Hf2Zr4MnSn2 (Amm2)

This crystal was modelled from Zr6FeSn2 (P-62m) by replacing 33.3% of the Zr by Hf in an ordered pattern, then replacing Fe by Mn.

How was it computed?
The geometry is from PBEsol (420 eV cutoff) under symmetry constraints. Values from the hybrid HSE06, the machine-learned potential MACE-MPA-0 and r2SCAN follow a separate relaxation.

Computing times, on virtual CPUs of a shared AMD EPYC server
Method | k-points | One run
PBEsol | 5×5×10 | 2 min on 1 CPU
r2SCAN | 5×5×10 | 1.8 min on 1 CPU
HSE06 | 5×5×10 | 2.9 min on 8 CPUs
HISS | 5×5×10 | 3.5 min on 8 CPUs
MACE-MPA-0 | n/a | under 1 s on 1 CPU
One run is the wall time to compute the 9-atom cell from scratch, at fixed geometry with those k-points, plus any analysis of its bands, orbitals and charges, which differs between methods.

The properties listed below are for a state with no moment on Mn. The formation energy's elemental references include antiferromagnetic fcc Mn. HSE06 tends to make a metal's bands too wide and its moments too large, so a GGA is often nearer to measurement. The density of states is a broadened average over interpolated bands, and can be 20% or more from the value at the Fermi level itself.

Where are the atoms?
The crystal is orthorhombic, Amm2 (No. 38), with a = 3.392 Å, b = 13.718 Å, c = 7.957 Å. Its sites are Mn 2a (0, 0, 0.994); Hf 4d (0, 0.3089, 0.309); Zr 2a (0, 0, 0.389), 4e (1/2, 0.1215, 0.123), 2b (1/2, 0, 0.754); Sn 4e (1/2, 0.3322, 0.000).

What is known of its stability?
At 0 K, PBEsol finds no imaginary vibration at the zone centre, though r2SCAN finds a vibration that is very soft or unstable.

What does the calculation predict?
Property | PBEsol | HSE06 | MACE-MPA-0 | r2SCAN
Formation energy (eV/atom) | −0.378 | −0.166 | −0.347 | −0.311
Volume per atom (Å³) | 20.57 | 21.18 | 21.34 | 21.21
Bulk modulus (GPa) | 117 | n/a | 99 | n/a
Density of states at E_F (states/eV per atom) | 1.01 | 0.71 | n/a | 0.92
Shear modulus (GPa) | 51 | n/a | 45 | n/a
Debye temperature from elasticity (K) | 286 | n/a | 273 | n/a
Highest phonon at Γ (cm⁻¹) | 224 | n/a | 207 | 221

It has no band gap in PBEsol, and the states at the Fermi level are mainly Zr d and Hf d. It has none in HSE06 or HISS either.